Relaxed structures: CdHgS2

Biaxial strain was applied to CdHgS2 in the (100) plane. Positive strain is tensile. Indices refer to the conventional cell of the ordered crystal (Pmm2). On the cubic axes of the simpler crystal in which Cd and Hg aren't told apart, (100) is of the type {110}. The atoms and the rest of the lattice relaxed, so that the only stress is the imposed one.

CdHgS2 (Pmm2), relaxed in PBE (VASP):
{"group": "Pmm2", "cell": {"a": 4.224, "b": 4.224, "c": 17.86}, "sites": [["Cd", "1a", 0, 0, 0.3347], ["Cd", "1d", 0.5, 0.5, 0.4994], ["Cd", "1d", 0.5, 0.5, 0.8326], ["Hg", "1a", 0, 0, 0.666], ["Hg", "1a", 0, 0, 0.9993], ["Hg", "1d", 0.5, 0.5, 0.1681], ["S", "1b", 0, 0.5, 0.2527], ["S", "1b", 0, 0.5, 0.5814], ["S", "1b", 0, 0.5, 0.9147], ["S", "1c", 0.5, 0, 0.0837], ["S", "1c", 0.5, 0, 0.4171], ["S", "1c", 0.5, 0, 0.7505]]}

CdHgS2 (Pmm2), -1% biaxial strain in the (100) plane, relaxed in PBE (VASP):
{"group": "Pmm2", "cell": {"a": 4.182, "b": 4.265, "c": 17.681}, "sites": [["Cd", "1a", 0, 0, 0.6646], ["Cd", "1d", 0.5, 0.5, 0.1667], ["Cd", "1d", 0.5, 0.5, 0.4999], ["Hg", "1a", 0, 0, 0.3332], ["Hg", "1a", 0, 0, 0.9999], ["Hg", "1d", 0.5, 0.5, 0.8311], ["S", "1b", 0, 0.5, 0.2503], ["S", "1b", 0, 0.5, 0.5837], ["S", "1b", 0, 0.5, 0.9171], ["S", "1c", 0.5, 0, 0.0861], ["S", "1c", 0.5, 0, 0.4193], ["S", "1c", 0.5, 0, 0.7481]]}

CdHgS2 (Pmm2), -2% biaxial strain in the (100) plane, relaxed in PBE (VASP):
{"group": "Pmm2", "cell": {"a": 4.139, "b": 4.307, "c": 17.503}, "sites": [["Cd", "1a", 0, 0, 0.6638], ["Cd", "1d", 0.5, 0.5, 0.1659], ["Cd", "1d", 0.5, 0.5, 0.4992], ["Hg", "1a", 0, 0, 0.3323], ["Hg", "1a", 0, 0, 0.999], ["Hg", "1d", 0.5, 0.5, 0.8301], ["S", "1b", 0, 0.5, 0.2511], ["S", "1b", 0, 0.5, 0.5845], ["S", "1b", 0, 0.5, 0.9179], ["S", "1c", 0.5, 0, 0.0869], ["S", "1c", 0.5, 0, 0.4202], ["S", "1c", 0.5, 0, 0.7489]]}

CdHgS2 (Pmm2), -3% biaxial strain in the (100) plane, relaxed in PBE (VASP):
{"group": "Pmm2", "cell": {"a": 4.097, "b": 4.351, "c": 17.324}, "sites": [["Cd", "1a", 0, 0, 0.663], ["Cd", "1d", 0.5, 0.5, 0.1652], ["Cd", "1d", 0.5, 0.5, 0.4984], ["Hg", "1a", 0, 0, 0.3314], ["Hg", "1a", 0, 0, 0.9981], ["Hg", "1d", 0.5, 0.5, 0.8291], ["S", "1b", 0, 0.5, 0.252], ["S", "1b", 0, 0.5, 0.5854], ["S", "1b", 0, 0.5, 0.9188], ["S", "1c", 0.5, 0, 0.0879], ["S", "1c", 0.5, 0, 0.4211], ["S", "1c", 0.5, 0, 0.7498]]}

CdHgS2 (Pmm2), -3% biaxial strain in the (100) plane, other dimensions held, relaxed in PBE (VASP):
{"group": "Pmm2", "cell": {"a": 4.097, "b": 4.224, "c": 17.324}, "sites": [["Cd", "1a", 0, 0, 0.664], ["Cd", "1d", 0.5, 0.5, 0.1662], ["Cd", "1d", 0.5, 0.5, 0.4994], ["Hg", "1a", 0, 0, 0.3326], ["Hg", "1a", 0, 0, 0.9993], ["Hg", "1d", 0.5, 0.5, 0.8303], ["S", "1b", 0, 0.5, 0.2509], ["S", "1b", 0, 0.5, 0.5843], ["S", "1b", 0, 0.5, 0.9177], ["S", "1c", 0.5, 0, 0.0867], ["S", "1c", 0.5, 0, 0.4199], ["S", "1c", 0.5, 0, 0.7487]]}
